Relaxed structures: IrNi5

One point defect at a time was put into IrNi5: Ni vacancy (next to 3 Ir and 9 Ni); Ir vacancy; Ni-on-Ir antisite. The perfect cell has 36 atoms. Its lattice was held, and the atoms relaxed.

IrNi5 (P-62m), spin-polarized, relaxed in r2SCAN:
{"group": "P-62m", "cell": {"a": 4.358, "c": 4.114}, "sites": [["Ir", "1a", 0, 0, 0], ["Ni", "2c", "1/3", "2/3", 0], ["Ni", "3g", 0, 0.34, 0.5]]}

A neutral Ni vacancy (next to 3 Ir and 9 Ni) in IrNi5 (P-62m), 36-atom cell, spin-polarized, relaxed in r2SCAN:
{"group": "P-6", "cell": {"a": 7.548, "c": 8.228}, "sites": [["Ir", "3j", 0.0052, 0.6668, 0], ["Ir", "3k", 0.0013, 0.666, 0.5], ["Ni", "1a", 0, 0, 0], ["Ni", "1b", 0, 0, 0.5], ["Ni", "1d", "1/3", "2/3", 0.5], ["Ni", "1e", "2/3", "1/3", 0], ["Ni", "1f", "2/3", "1/3", 0.5], ["Ni", "3j", 0.3332, 0.0021, 0], ["Ni", "3k", 0.3328, 0.0007, 0.5], ["Ni", "6l", 0.1082, 0.2209, 0.2492], ["Ni", "6l", 0.1163, 0.5539, 0.246], ["Ni", "6l", 0.4472, 0.2207, 0.2502]]}

A neutral Ni vacancy (next to 3 Ir and 9 Ni) in IrNi5 (P-62m), 36-atom cell, spin-polarized, relaxed in PBEsol:
{"group": "P-6", "cell": {"a": 7.505, "c": 8.211}, "sites": [["Ir", "3j", 0.3271, 0.327, 0], ["Ir", "3k", 0.0007, 0.6686, 0.5], ["Ni", "1b", 0, 0, 0.5], ["Ni", "1c", "1/3", "2/3", 0], ["Ni", "1d", "1/3", "2/3", 0.5], ["Ni", "1e", "2/3", "1/3", 0], ["Ni", "1f", "2/3", "1/3", 0.5], ["Ni", "3j", 0.3361, 0, 0], ["Ni", "3k", 0.3345, 0.0006, 0.5], ["Ni", "6l", 0.1066, 0.2186, 0.2467], ["Ni", "6l", 0.1124, 0.5553, 0.2498], ["Ni", "6l", 0.4445, 0.2214, 0.2491]]}

A neutral Ir vacancy in IrNi5 (P-62m), 36-atom cell, spin-polarized, relaxed in r2SCAN:
{"group": "P-6m2", "cell": {"a": 7.548, "c": 8.228}, "sites": [["Ir", "1b", 0, 0, 0.5], ["Ir", "1c", "1/3", "2/3", 0], ["Ir", "1d", "1/3", "2/3", 0.5], ["Ir", "1e", "2/3", "1/3", 0], ["Ir", "1f", "2/3", "1/3", 0.5], ["Ni", "6l", 0.0001, 0.3272, 0], ["Ni", "6m", 0.0004, 0.3331, 0.5], ["Ni", "6n", 0.107, 0.5535, 0.2483], ["Ni", "6n", 0.1114, 0.2227, 0.2452], ["Ni", "6n", 0.4385, 0.2193, 0.2489]]}

A neutral Ir vacancy in IrNi5 (P-62m), 36-atom cell, spin-polarized, relaxed in PBEsol:
{"group": "P-6m2", "cell": {"a": 7.505, "c": 8.211}, "sites": [["Ir", "1b", 0, 0, 0.5], ["Ir", "1c", "1/3", "2/3", 0], ["Ir", "1d", "1/3", "2/3", 0.5], ["Ir", "1e", "2/3", "1/3", 0], ["Ir", "1f", "2/3", "1/3", 0.5], ["Ni", "6l", 0.329, 0.0003, 0], ["Ni", "6m", 0.0004, 0.3328, 0.5], ["Ni", "6n", 0.1086, 0.5543, 0.2487], ["Ni", "6n", 0.1106, 0.2212, 0.2449], ["Ni", "6n", 0.4399, 0.22, 0.2484]]}

A neutral Ni-on-Ir antisite in IrNi5 (P-62m), 36-atom cell, spin-polarized, relaxed in r2SCAN:
{"group": "P-6m2", "cell": {"a": 7.548, "c": 8.228}, "sites": [["Ir", "1b", 0, 0, 0.5], ["Ir", "1c", "1/3", "2/3", 0], ["Ir", "1d", "1/3", "2/3", 0.5], ["Ir", "1e", "2/3", "1/3", 0], ["Ir", "1f", "2/3", "1/3", 0.5], ["Ni", "1a", 0, 0, 0], ["Ni", "6l", 0.3302, 0.0004, 0], ["Ni", "6m", 0.0002, 0.3331, 0.5], ["Ni", "6n", 0.1074, 0.5537, 0.2498], ["Ni", "6n", 0.112, 0.2239, 0.2481], ["Ni", "6n", 0.4387, 0.2193, 0.2492]]}

A neutral Ni-on-Ir antisite in IrNi5 (P-62m), 36-atom cell, spin-polarized, relaxed in PBEsol:
{"group": "P-6m2", "cell": {"a": 7.505, "c": 8.211}, "sites": [["Ir", "1b", 0, 0, 0.5], ["Ir", "1c", "1/3", "2/3", 0], ["Ir", "1d", "1/3", "2/3", 0.5], ["Ir", "1e", "2/3", "1/3", 0], ["Ir", "1f", "2/3", "1/3", 0.5], ["Ni", "1a", 0, 0, 0], ["Ni", "6l", 0.3311, 0.0002, 0], ["Ni", "6m", 0.0003, 0.333, 0.5], ["Ni", "6n", 0.109, 0.5545, 0.2494], ["Ni", "6n", 0.1111, 0.2223, 0.2475], ["Ni", "6n", 0.4411, 0.2205, 0.2492]]}
